Relaxed structures from a DFT study of interstitial Ni in Ga2O3 (C2/m)

They can include metastable forms and reference structures, such as a clean host or a free molecule. Learned potentials proposed many of the starting structures, and made any amorphous part.

A periodic cell (Ga32NiO48, charge +1, net moment 1 μB), relaxed in HSE06:
81
Lattice="7.5168 1.5199 -5.6385 -6.1282 7.5993 -0.0024 4.7396 7.5993 5.6432" pbc="T T T"
O 3.429 6.109 -5.281
Ga 5.247 3.034 -4.606
Ga 5.282 6.098 -4.597
O 7.132 3.03 -4.339
O 1.062 7.566 -4.299
Ga 1.99 9.109 -4.072
Ga 2.09 6.073 -3.988
O 4.931 1.497 -3.463
O 4.94 4.573 -3.458
O 4.968 7.632 -3.443
Ni 3.579 10.68 -2.799
O 2.568 3.043 -2.188
O 2.551 6.096 -2.215
O 8.692 7.565 -2.219
O 2.414 9.176 -2.236
O 2.368 12.109 -2.236
Ga 5.396 4.576 -1.694
Ga -0.692 6.068 -1.688
Ga 5.424 7.597 -1.671
Ga -0.744 9.089 -1.701
Ga 5.597 10.64 -1.491
O 0.292 4.553 -1.378
O 6.406 6.075 -1.383
O 0.289 7.598 -1.404
O 0.195 10.628 -1.377
O 6.47 9.07 -1.335
O 6.469 12.21 -1.335
Ga 2.197 4.57 -1.06
Ga 8.316 6.078 -1.051
Ga 2.194 7.592 -1.055
Ga 8.37 9.089 -1.059
Ga 2.187 1.523 -1.044
Ga 2.006 10.631 -0.857
O 4.084 4.576 -0.372
O -2.034 6.094 -0.388
O 4.071 7.632 -0.386
O -2.042 9.114 -0.362
O 10.209 9.097 -0.382
O 4.07 13.63 -0.393
O 4.122 10.633 -0.305
O 2.045 6.073 0.347
O 2.037 3.04 0.368
O -4.095 7.607 0.359
O 8.164 7.567 0.356
O 2.012 9.119 0.363
O 8.149 10.638 0.359
O 2.014 12.152 0.361
Ga -2.142 7.559 0.973
Ga -2.141 10.683 0.967
Ga 3.944 12.143 1.049
Ga 3.897 15.171 1.034
Ga 3.917 6.088 1.051
Ga 3.942 9.125 1.052
O -0.327 4.586 1.341
O -0.25 7.579 1.335
O -0.25 10.662 1.339
O 5.826 6.098 1.365
O 5.847 9.125 1.384
O 5.849 12.151 1.387
Ga 0.587 3.038 1.557
Ga 0.719 6.063 1.651
Ga 6.831 7.608 1.665
Ga 0.676 9.115 1.684
Ga 6.839 10.637 1.691
Ga 0.69 12.193 1.686
O 3.597 4.541 2.193
O 3.562 7.606 2.188
O -2.218 9.112 2.208
O 3.553 10.634 2.206
O 3.567 13.657 2.188
O 1.136 9.115 3.445
O 1.175 12.182 3.438
O 1.163 15.211 3.436
Ga 4.035 7.606 3.959
Ga 4.032 10.64 3.967
Ga -2.089 12.17 3.969
O 5.023 9.123 4.259
O -1.105 13.69 4.256
Ga 0.851 10.662 4.588
Ga 0.807 13.694 4.581
O 2.693 10.653 5.267

A periodic cell (Ga32NiO48), relaxed in HSE06:
81
Lattice="7.5168 1.5199 -5.6385 -6.1282 7.5993 -0.0024 4.7396 7.5993 5.6432" pbc="T T T"
O 3.424 6.084 -5.273
Ga 5.27 3.016 -4.599
Ga 5.282 6.078 -4.591
O 7.162 3.007 -4.326
O 1.099 7.611 -4.277
Ga 2.07 6.085 -3.992
Ga 2.091 9.14 -3.961
O 4.943 1.49 -3.455
O 4.974 4.551 -3.446
O 4.957 7.6 -3.439
Ni 3.743 11.389 -2.822
O 2.573 3.029 -2.249
O 2.539 6.068 -2.221
O 8.671 7.579 -2.213
O 2.472 9.071 -2.167
O 2.261 12.191 -2.189
Ga 5.45 4.552 -1.683
Ga -0.723 6.052 -1.681
Ga 5.397 7.601 -1.664
Ga -0.722 9.085 -1.691
Ga 5.515 10.629 -1.528
O 0.28 4.546 -1.401
O 6.383 6.094 -1.357
O 0.258 7.567 -1.382
O 0.246 10.602 -1.367
O 6.438 9.08 -1.337
O 6.466 12.175 -1.329
Ga 2.198 1.523 -1.075
Ga 2.201 4.545 -1.096
Ga 8.348 9.103 -1.062
Ga 8.288 6.108 -1.006
Ga 2.168 7.558 -1.035
Ga 2.128 10.581 -0.961
O 4.099 4.562 -0.396
O -2.055 6.072 -0.376
O 4.07 7.598 -0.359
O -2.047 9.118 -0.379
O 10.204 9.096 -0.38
O 4.073 13.655 -0.38
O 4.103 10.599 -0.261
O 2.011 3.063 0.241
O 2.04 6.065 0.345
O -4.091 7.604 0.364
O 8.167 7.587 0.362
O 2.011 9.102 0.383
O 8.16 10.628 0.353
O 2.029 12.139 0.368
Ga -2.152 10.679 0.948
Ga 3.942 6.102 1.02
Ga -2.179 7.554 0.993
Ga 3.937 15.181 1.028
Ga 3.912 9.114 1.079
Ga 3.914 12.137 1.059
O -0.323 4.579 1.323
O -0.275 7.567 1.346
O 5.852 6.093 1.37
O 5.833 9.114 1.385
O -0.269 10.656 1.353
O 5.827 12.158 1.374
Ga 0.603 3.03 1.514
Ga 6.819 10.638 1.646
Ga 0.714 6.06 1.651
Ga 6.834 7.608 1.667
Ga 0.66 9.109 1.669
Ga 0.701 12.173 1.676
O 3.635 4.589 2.154
O 3.572 7.593 2.206
O -2.289 9.068 2.181
O 3.543 10.631 2.232
O 3.572 13.668 2.187
O 1.137 9.11 3.432
O 1.168 12.171 3.441
O 1.152 15.19 3.44
Ga -2.11 12.121 3.945
Ga 4.041 7.576 3.977
Ga 4.032 10.622 3.982
O 5.025 9.102 4.253
O -1.116 13.649 4.261
Ga 0.841 10.645 4.586
Ga 0.786 13.678 4.6
O 2.692 10.632 5.275

A periodic cell (Ga32NiO48, charge +2, net moment 2 μB), relaxed in HSE06:
81
Lattice="7.5168 1.5199 -5.6385 -6.1282 7.5993 -0.0024 4.7396 7.5993 5.6432" pbc="T T T"
O 3.398 6.105 -5.243
Ga 5.351 3.071 -4.569
Ga 5.286 6.124 -4.526
O 7.225 3.075 -4.243
O 1.064 7.61 -4.241
Ga 2.032 6.081 -3.962
Ga 2.057 9.135 -3.975
Ga 8.18 4.613 -3.933
O 4.938 1.56 -3.432
O 4.933 4.573 -3.405
O 4.971 7.673 -3.431
O 2.518 6.079 -2.192
O 8.671 7.613 -2.169
O 2.551 9.136 -2.225
O 2.524 12.215 -2.174
O 2.64 3.081 -2.002
Ga 5.377 7.684 -1.654
Ga -0.695 9.162 -1.659
Ga 5.427 4.599 -1.626
Ga -0.711 6.108 -1.621
Ga 5.32 13.649 -1.642
O 0.274 4.578 -1.366
O 6.377 6.155 -1.37
O 6.424 9.213 -1.362
O 6.412 12.142 -1.372
O 0.272 7.63 -1.32
O 0.294 10.675 -1.32
Ga 2.207 7.618 -1.089
Ga 2.273 10.672 -1.102
Ga 2.16 1.519 -0.98
Ga 8.271 6.091 -0.996
Ga 8.379 9.069 -0.98
Ga 2.154 4.629 -0.943
O -2.052 9.124 -0.378
O 4.089 4.604 -0.309
O -2.069 6.106 -0.345
O 4.093 7.642 -0.327
O 10.202 9.186 -0.347
O 4.042 13.684 -0.3
O 4.013 10.702 -0.17
Ni 5.919 10.693 -0.134
O -4.152 7.607 0.339
O 2.096 9.12 0.257
O 1.976 3.08 0.396
O 2.002 6.13 0.401
O 8.145 7.638 0.396
O 8.078 10.674 0.379
O 1.93 12.203 0.405
Ga -2.268 7.61 0.955
Ga -2.284 10.686 0.97
Ga 3.897 6.12 1.08
Ga 3.904 9.162 1.092
Ga 3.761 12.152 1.142
Ga 3.909 15.198 1.09
O -0.322 4.615 1.389
O 5.791 6.132 1.412
O 5.879 9.253 1.395
O 5.852 12.078 1.407
O -0.299 7.734 1.522
Ga 0.92 9.165 1.546
O -0.32 10.567 1.52
Ga 0.661 6.13 1.708
Ga 6.795 7.64 1.679
Ga 0.606 12.189 1.702
Ga 7.034 10.682 1.939
O -2.58 9.141 2.106
O 3.581 4.564 2.211
O 3.529 7.658 2.232
O 3.421 10.619 2.313
O 3.568 13.69 2.251
Ga -1.067 9.152 3.059
O 0.931 9.154 3.426
O 1.098 15.237 3.445
O 1.126 12.203 3.46
Ga 4.043 7.604 3.997
Ga 4.028 10.656 4.035
O 5.02 9.137 4.27
O -1.165 13.649 4.284
Ga 0.749 13.714 4.59
Ga 0.853 10.757 4.663
O 2.673 10.645 5.322

A periodic cell (Ga32NiO48, charge +4), relaxed in DD-RSH-CAM:
81
Lattice="7.5168 1.5199 -5.6385 -6.1282 7.5993 -0.0024 4.7396 7.5993 5.6432" pbc="T T T"
O 3.416 6.082 -5.251
Ga 5.357 3.066 -4.658
Ga 5.326 6.063 -4.558
O 7.269 3.055 -4.341
O 1.118 7.584 -4.295
Ga 8.153 4.618 -3.963
Ga 2.041 6.045 -3.986
Ga 2.032 9.114 -3.926
O 5.026 1.512 -3.581
O 5.075 4.51 -3.399
O 5.031 7.593 -3.431
O 2.686 2.848 -2.152
O 2.494 6.044 -2.209
O 8.569 7.652 -2.235
O 2.585 9.111 -2.194
O 2.485 12.168 -2.209
Ga -2.036 9.101 -2.115
Ga 5.488 7.544 -1.673
Ga 5.48 10.646 -1.713
Ga 5.477 4.446 -1.61
Ga -0.652 6.172 -1.619
O 0.306 4.573 -1.422
O 6.405 6.011 -1.322
O 6.372 9.106 -1.298
O 6.393 12.177 -1.342
O 0.29 7.751 -1.234
O 0.293 10.468 -1.24
Ga 8.315 6.099 -1.077
Ga 2.222 7.573 -1.123
Ga 2.228 10.661 -1.106
Ga 2.199 4.588 -0.985
Ga 8.281 9.095 -0.975
Ga 1.806 1.523 -0.808
O 4.069 4.529 -0.362
O -2.06 6.11 -0.381
O 4.108 7.609 -0.357
O 10.199 9.098 -0.398
O 4.105 10.601 -0.36
O 4.095 13.681 -0.388
O -1.787 9.121 -0.301
Ni 0.002 9.12 -0.003
O 1.79 9.119 0.297
O 2.014 3.03 0.358
O 2.058 6.103 0.363
O -4.112 7.639 0.358
O 8.183 7.556 0.353
O 8.178 10.663 0.411
O 2.056 12.137 0.38
Ga 4.303 9.117 0.815
Ga 3.924 6.048 0.986
Ga 3.893 12.207 1.018
Ga 3.976 15.168 0.976
Ga -2.227 7.579 1.101
Ga -2.22 10.664 1.119
O -0.287 7.775 1.239
O -0.283 10.486 1.234
O -0.28 4.631 1.324
O 5.815 6.067 1.422
O 5.792 12.09 1.446
O 5.976 9.079 1.47
Ga 0.652 6.193 1.613
Ga 0.65 12.071 1.619
Ga 6.899 7.507 1.667
Ga 6.879 10.651 1.691
Ga 2.014 9.141 2.113
O 3.633 4.593 2.209
O 3.427 7.795 2.153
O -2.583 9.127 2.19
O 3.42 10.479 2.178
O 3.651 13.704 2.231
O 1.081 12.139 3.413
O 1.305 15.363 3.463
O 1.097 9.131 3.591
Ga 3.974 7.589 3.952
Ga 3.956 10.735 3.976
Ga -2.047 12.195 3.985
O 4.878 9.162 4.172
O -1.062 13.753 4.196
Ga 0.839 13.637 4.625
Ga 0.757 10.674 4.671
O 2.677 10.688 5.295

A periodic cell (Ga32NiO48, charge +1, net moment 1 μB), relaxed in DD-RSH-CAM:
81
Lattice="7.5168 1.5199 -5.6385 -6.1282 7.5993 -0.0024 4.7396 7.5993 5.6432" pbc="T T T"
O 3.433 6.107 -5.271
Ga 5.256 3.031 -4.613
Ga 5.284 6.098 -4.605
O 7.139 3.026 -4.34
O 1.069 7.57 -4.298
Ga 1.991 9.107 -4.06
Ga 2.084 6.074 -3.987
O 4.963 1.497 -3.465
O 4.982 4.57 -3.46
O 5.002 7.628 -3.448
Ni 3.559 10.719 -2.823
O 2.527 3.045 -2.18
O 2.515 6.097 -2.208
O 8.652 7.566 -2.214
O 2.428 9.193 -2.233
O 2.336 12.121 -2.233
Ga 5.401 4.572 -1.69
Ga -0.685 6.071 -1.686
Ga 5.429 7.594 -1.671
Ga -0.741 9.091 -1.698
Ga 5.6 10.635 -1.509
O 0.284 4.554 -1.371
O 6.397 6.073 -1.372
O 0.288 7.603 -1.402
O 0.193 10.626 -1.367
O 6.462 9.068 -1.33
O 6.462 12.204 -1.33
Ga 2.192 7.597 -1.05
Ga 8.36 9.089 -1.052
Ga 2.178 1.523 -1.035
Ga 2.188 4.57 -1.048
Ga 8.307 6.079 -1.044
Ga 2.007 10.632 -0.861
O 4.077 4.566 -0.377
O -2.041 6.098 -0.398
O 4.065 7.631 -0.396
O -2.05 9.118 -0.371
O 10.201 9.095 -0.392
O 4.066 13.633 -0.403
O 4.12 10.633 -0.326
O 2.035 3.032 0.388
O 2.055 6.069 0.36
O -4.09 7.611 0.376
O 8.169 7.566 0.366
O 2.02 9.122 0.366
O 8.157 10.637 0.373
O 2.022 12.146 0.368
Ga 3.926 6.083 1.047
Ga -2.137 7.559 0.972
Ga 3.95 9.125 1.041
Ga -2.126 10.676 0.964
Ga 3.952 12.143 1.036
Ga 3.903 15.172 1.029
O -0.329 4.594 1.331
O -0.243 7.577 1.323
O -0.241 10.659 1.336
O 5.834 6.094 1.364
O 5.853 9.125 1.376
O 5.855 12.152 1.379
Ga 0.563 3.047 1.558
Ga 0.715 6.066 1.65
Ga 6.825 7.607 1.664
Ga 0.674 9.112 1.679
Ga 6.834 10.638 1.691
Ga 0.69 12.189 1.683
O 3.634 4.534 2.191
O 3.601 7.604 2.182
O -2.213 9.097 2.202
O 3.593 10.634 2.197
O 3.606 13.656 2.184
O 1.1 9.113 3.447
O 1.137 12.181 3.443
O 1.124 15.211 3.441
Ga 4.038 7.606 3.961
Ga 4.034 10.64 3.965
Ga -2.08 12.168 3.971
O 5.014 9.123 4.268
O -1.11 13.69 4.265
Ga 0.842 10.659 4.595
Ga 0.802 13.695 4.588
O 2.686 10.651 5.255

A periodic cell (Ga32NiO48), relaxed in DD-RSH-CAM:
81
Lattice="7.5168 1.5199 -5.6385 -6.1282 7.5993 -0.0024 4.7396 7.5993 5.6432" pbc="T T T"
O 3.431 6.083 -5.264
Ga 5.28 3.019 -4.609
Ga 5.293 6.08 -4.599
O 7.165 3.008 -4.338
O 1.104 7.611 -4.286
Ga 2.063 6.082 -3.996
Ga 2.081 9.141 -3.962
O 4.983 1.493 -3.461
O 5.016 4.553 -3.454
O 4.998 7.601 -3.441
Ni 3.737 11.393 -2.819
O 2.537 3.028 -2.247
O 2.5 6.067 -2.22
O 8.631 7.581 -2.211
O 2.43 9.073 -2.159
O 2.278 12.172 -2.18
Ga 5.458 4.555 -1.686
Ga -0.717 6.053 -1.678
Ga 5.406 7.598 -1.662
Ga -0.715 9.087 -1.691
Ga 5.517 10.634 -1.526
O 0.271 4.546 -1.393
O 6.389 6.09 -1.352
O 0.25 7.57 -1.37
O 0.24 10.606 -1.354
O 6.429 9.085 -1.333
O 6.462 12.175 -1.321
Ga 2.191 1.524 -1.069
Ga 2.195 4.548 -1.095
Ga 8.34 9.101 -1.054
Ga 8.292 6.102 -1.003
Ga 2.16 7.555 -1.029
Ga 2.117 10.573 -0.943
O 4.096 4.566 -0.409
O -2.061 6.075 -0.384
O 4.067 7.595 -0.369
O -2.049 9.114 -0.39
O 10.198 9.096 -0.389
O 4.072 13.657 -0.39
O 4.091 10.592 -0.266
O 2.027 3.071 0.242
O 2.042 6.07 0.355
O -4.089 7.601 0.373
O 8.173 7.584 0.371
O 2.015 9.098 0.395
O 8.166 10.625 0.365
O 2.03 12.139 0.381
Ga -2.146 10.685 0.934
Ga 3.949 6.103 1.013
Ga -2.184 7.561 0.992
Ga 3.943 15.18 1.024
Ga 3.921 9.111 1.076
Ga 3.92 12.135 1.053
O -0.313 4.574 1.315
O -0.282 7.575 1.346
O -0.265 10.651 1.344
O 5.859 6.089 1.359
O 5.843 9.111 1.375
O 5.833 12.155 1.363
Ga 0.605 3.026 1.511
Ga 0.702 6.064 1.648
Ga 6.813 10.636 1.645
Ga 6.828 7.603 1.665
Ga 0.656 9.108 1.672
Ga 0.693 12.17 1.678
O 3.677 4.586 2.146
O 3.612 7.593 2.203
O -2.318 9.092 2.178
O 3.579 10.63 2.228
O 3.609 13.666 2.184
O 1.097 9.109 3.439
O 1.13 12.167 3.448
O 1.116 15.191 3.443
Ga -2.1 12.122 3.945
Ga 4.048 7.579 3.979
Ga 4.038 10.622 3.982
O 5.02 9.104 4.262
O -1.121 13.65 4.269
Ga 0.833 10.643 4.596
Ga 0.78 13.678 4.605
O 2.686 10.635 5.263
